Orthorhombic CrFe2Si3 from first principles

CrFe2Si3 was built from MnFe2Ge3 (Cmmm) by replacing Ge by Si, then replacing Mn by Cr.

PBEsol: plane-wave DFT (VASP), gave the structure
HSE06: hybrid DFT (our DFT code), at the PBEsol geometry

Computing times, on virtual CPUs of a shared AMD EPYC server
Method | k-points | One run
PBEsol (VASP) | 9×9×10 | not given
MS-B86bl (VASP) | 9×9×10 | not given
r2SCAN (our DFT code) | 9×9×10 | 80 s on 1 CPU
HSE06 (our DFT code) | 7×7×8 | 61 s on 6 CPUs
HSE12s (our DFT code) | 7×7×8 | 51 s on 6 CPUs
PBEsol+DMFT (w2dynamics) | 10×10×10 | not given
One run is the wall time to compute the 6-atom cell from scratch, at fixed geometry with those k-points, plus any analysis of its bands, orbitals and charges, which differs between methods. DMFT's k-points and times are for primitive cells, which can have fewer atoms, and one run covers its bands and all the iterations of its loop.

The anisotropy is the energy with the spins across an axis, as a mean over such directions, less that with them along it. Here that axis is the orthorhombic axis of 8.57 Å. It is the spin-orbit part alone, with no dipolar or shape energy, for a perfectly ordered crystal at 0 K, from the magnetic force theorem on a finer k-mesh than the one listed (in the first method, 15×15×17). In tests on 17 metals, PBEsol gave the measured sign for 16, but came within a factor of two for only 10. HSE06 tends to make a metal's bands too wide and its moments too large, so a GGA is often nearer to measurement. Bulk CrFe2Si3 was computed with parallel spins. At its relaxed geometry under PBEsol, the lower of two antiparallel starts ends within 15 meV per magnetic atom, so the true order is left open.

The crystal is orthorhombic (Cmmm). Its primitive cell in POSCAR format:
CrFe2Si3
1.0
2.4015 -4.2873 0
2.4015 4.2873 0
0 0 3.8528
Cr Fe Si
1 2 3
Direct
0 0 0
0 0.5 0
0.5 0 0
0.5 0.5 0
0.8306 0.1694 0.5
0.1694 0.8306 0.5

At 0 K, PBEsol finds no imaginary vibration at the zone centre, though LDA in our DFT code finds it unstable, with imaginary vibration at the zone centre (down to 137i cm⁻¹).

Method | Formation energy (eV/atom) | Spin moment per atom (μB) | Volume per atom (Å³) | Magnetocrystalline anisotropy (positive for an easy axis), in meV/atom
PBEsol | −0.280 | 0.70 | 13.22 | −0.037
HSE06 | n/a | 0.94 | n/a | n/a

It has no band gap in PBEsol, and the states at the Fermi level are mainly Fe d and Cr d. It has none in HSE06 or HSE12s either. LDA in our DFT code disagrees on the spin moment per atom, giving 0.00 μB. r2SCAN in our DFT code disagrees on the formation energy, giving −0.114 eV/atom. Dynamical mean-field theory (PBEsol+DMFT in w2dynamics; U = 4.5 eV and J = 0.7 eV on Cr d; U = 6.6 eV and J = 0.82 eV on Fe d) describes the paramagnet at 600 K. Such results depend on U and J. The paramagnet is a metal whose quasiparticles are damped, so its mass enhancement is rough. It has a mass enhancement of 2.1 and unscreened d moments of up to 0.8 μB.